Relaxed structures: ScCuTe2

Films of ScCuTe2 with (11-20) faces were cut to different thicknesses. Each has the bulk's composition, and bare surfaces. Indices refer to the conventional cell of the ordered crystal (P3m1). The in-plane lattice was held at the bulk's, and all atoms relaxed.

The (11-20) surface of ScCuTe2 (P3m1), 4.2 Å film, relaxed in PBE (VASP):
8
Lattice="6.7934 0 0 0 7.3354 0 0 0 15.1146" pbc="T T F"
Te 1.645 1.752 6.192
Te 5.051 5.897 6.24
Cu 3.86 0.735 7.162
Sc 0.022 3.841 7.32
Sc 0.022 0.173 7.795
Cu 3.86 4.403 7.953
Te 5.051 2.229 8.875
Te 1.645 5.42 8.923

The (11-20) surface of ScCuTe2 (P3m1), 6.3 Å film, relaxed in PBE (VASP):
12
Lattice="6.7934 0 0 0 7.3354 0 0 0 17.2292" pbc="T T F"
Te 5.269 6.102 6.298
Te 1.451 1.429 6.376
Sc 6.791 3.748 6.895
Cu 3.671 0.523 7.283
Sc 6.734 0.119 8.615
Te 4.839 2.536 8.615
Te 1.757 5.123 8.615
Cu 4.423 5.294 8.615
Cu 3.671 0.523 9.946
Sc 6.791 3.748 10.334
Te 1.451 1.429 10.853
Te 5.269 6.102 10.931

The (11-20) surface of ScCuTe2 (P3m1), 8.5 Å film, relaxed in PBE (VASP):
16
Lattice="6.7934 0 0 0 7.3354 0 0 0 19.3438" pbc="T T F"
Te 5.189 6.027 6.229
Te 1.493 1.481 6.272
Sc 6.755 3.744 7.036
Cu 3.815 0.703 7.062
Sc 6.787 0.105 8.273
Cu 4.182 4.941 8.312
Te 4.909 2.403 8.691
Te 1.614 5.047 8.799
Te 1.614 1.379 10.545
Te 4.909 6.071 10.653
Cu 4.182 1.273 11.032
Sc 6.787 3.773 11.071
Sc 6.755 0.076 12.308
Cu 3.815 4.371 12.282
Te 5.189 2.36 13.115
Te 1.493 5.148 13.072
